Crystal record: Ti4SiC2S (P-6m2)

The starting structure is a calculated one from the Open Quantum Materials Database.

Structure relaxed by r2SCAN in our DFT code. Relaxed separately: PBEsol (our DFT code) and the machine-learned potential PET-OMat-S.

Computing times, on virtual CPUs of a shared AMD EPYC server
Method | k-points | One run
r2SCAN (our DFT code) | 15×15×3 | 53 s on 1 CPU
PBEsol (our DFT code) | 15×15×3 | 26 s on 1 CPU
rSCAN (GPAW) | 15×15×3 | not given
HSE06 (our DFT code) | 12×12×3 | 54 s on 4 CPUs
PET-OMat-S | n/a | under 1 s on 1 CPU
PBEsol+DMFT (w2dynamics) | 18×18×4 | not given
One run is the wall time to compute the 8-atom cell from scratch, at fixed geometry with those k-points, plus any analysis of its bands, orbitals and charges, which differs between methods. DMFT's k-points and times are for primitive cells, which can have fewer atoms, and one run covers its bands and all the iterations of its loop.

The formation energy's elemental references include diamond-cubic C and the S8 molecule. The resistivity is only the part that phonons cause in a perfect, ordered crystal, by the Boltzmann equation with harmonic phonons and no thermal expansion. In tests, half of 74 compounds measured 1.1 to 2 times r2SCAN's value, or 1.2 to 2.1 times PBEsol's, in part from their defects. A quarter measured more, carbides often several times as much, and a few about a third less than was computed. The mean over directions is the inverse of the mean conductivity, and is near a polycrystal's value.

{"space_group": "P-6m2 (No. 187)", "abc_angstrom": [3.128, 3.128, 11.986], "angles": [90, 90, 120], "sites": [["C", "2h", 0.3333, 0.6667, 0.262], ["Si", "1e", 0.6667, 0.3333, 0], ["S", "1b", 0, 0, 0.5], ["Ti", "2i", 0.6667, 0.3333, 0.3578], ["Ti", "2g", 0, 0, 0.1669]]}

Property | r2SCAN | PBEsol | PET-OMat-S
Formation energy (eV/atom) | −1.169 | −1.138 | −1.041
Volume per atom (Å³) | 12.69 | 12.36 | 12.77
Resistivity from phonons at 300 K (mean over directions), in μΩ cm | 29.0 | 21.5 | n/a
Bulk modulus (GPa) | n/a | 184 | 171

It has no band gap in r2SCAN, and the states at the Fermi level are mainly Ti d. It has none in HSE06 either. Dynamical mean-field theory (PBEsol+DMFT in w2dynamics; U = 3.7 eV and J = 0.57 eV on Ti d; a static U of 3 eV on S p) describes the paramagnet at 600 K. Such results depend on U and J, and some true Mott insulators stay metals. The paramagnet is a Fermi liquid. It has a mass enhancement of 1.1 and no large unscreened d moment.

At 0 K, r2SCAN finds no imaginary vibration in a supercell of 400 atoms.